Relaxed structures: SnZnS2

In SnZnS2, every S atom was replaced by Se or Te. Each began in the structure of SnZnS2, and the atoms and the lattice relaxed within its symmetry.

SnZnS2 (R3m), relaxed in rev-vdW-DF2 (Quantum ESPRESSO):
{"group": "R3m", "cell": {"a": 3.829, "c": 23.285}, "sites": [["S", "3a", 0, 0, 0.6105], ["S", "3a", 0, 0, 0.8155], ["Sn", "3a", 0, 0, 0.0036], ["Zn", "3a", 0, 0, 0.1281]]}

SnZnSe2 (R3m), relaxed in rev-vdW-DF2 (Quantum ESPRESSO) (doubtful):
{"group": "R3m", "cell": {"a": 3.988, "c": 23.959}, "sites": [["Se", "3a", 0, 0, 0.1832], ["Se", "3a", 0, 0, 0.3885], ["Sn", "3a", 0, 0, 0.9939], ["Zn", "3a", 0, 0, 0.8767]]}

SnZnSe2 (R3m), relaxed in LDA (GPAW):
{"group": "R3m", "cell": {"a": 3.904, "c": 22.968}, "sites": [["Se", "3a", 0, 0, 0.1805], ["Se", "3a", 0, 0, 0.3911], ["Sn", "3a", 0, 0, 0.9939], ["Zn", "3a", 0, 0, 0.8768]]}

SnZnSe2 (R3m), relaxed in r2SCAN+rVV10 (VASP):
{"group": "R3m", "cell": {"a": 3.968, "c": 23.856}, "sites": [["Se", "3a", 0, 0, 0.1832], ["Se", "3a", 0, 0, 0.3885], ["Sn", "3a", 0, 0, 0.9938], ["Zn", "3a", 0, 0, 0.8768]]}

SnZnTe2 (R3m), relaxed in rev-vdW-DF2 (Quantum ESPRESSO):
{"group": "R3m", "cell": {"a": 4.281, "c": 25.041}, "sites": [["Sn", "3a", 0, 0, 0.9907], ["Te", "3a", 0, 0, 0.1831], ["Te", "3a", 0, 0, 0.3875], ["Zn", "3a", 0, 0, 0.881]]}

SnZnTe2 (R3m), relaxed in LDA (GPAW):
{"group": "R3m", "cell": {"a": 4.18, "c": 24.017}, "sites": [["Sn", "3a", 0, 0, 0.0092], ["Te", "3a", 0, 0, 0.61], ["Te", "3a", 0, 0, 0.8192], ["Zn", "3a", 0, 0, 0.1193]]}

SnZnTe2 (R3m), relaxed in r2SCAN+rVV10 (VASP):
{"group": "R3m", "cell": {"a": 4.257, "c": 25.091}, "sites": [["Sn", "3a", 0, 0, 0.9902], ["Te", "3a", 0, 0, 0.1839], ["Te", "3a", 0, 0, 0.3867], ["Zn", "3a", 0, 0, 0.8814]]}

SnZnSe2 (R3m), held on the lattice of SnZnS2, relaxed in rev-vdW-DF2 (Quantum ESPRESSO):
{"group": "R3m", "cell": {"a": 3.828, "c": 23.279}, "sites": [["Se", "3a", 0, 0, 0.6075], ["Se", "3a", 0, 0, 0.8225], ["Sn", "3a", 0, 0, 0.0061], ["Zn", "3a", 0, 0, 0.1217]]}

SnZnSe2 (R3m), held on the lattice of SnZnS2, relaxed in LDA (GPAW):
{"group": "R3m", "cell": {"a": 3.743, "c": 22.399}, "sites": [["Se", "3a", 0, 0, 0.1748], ["Se", "3a", 0, 0, 0.395], ["Sn", "3a", 0, 0, 0.994], ["Zn", "3a", 0, 0, 0.8784]]}

SnZnSe2 (R3m), held on the lattice of SnZnS2, relaxed in r2SCAN+rVV10 (VASP):
{"group": "R3m", "cell": {"a": 3.806, "c": 23.263}, "sites": [["Se", "3a", 0, 0, 0.6078], ["Se", "3a", 0, 0, 0.8223], ["Sn", "3a", 0, 0, 0.0062], ["Zn", "3a", 0, 0, 0.1214]]}
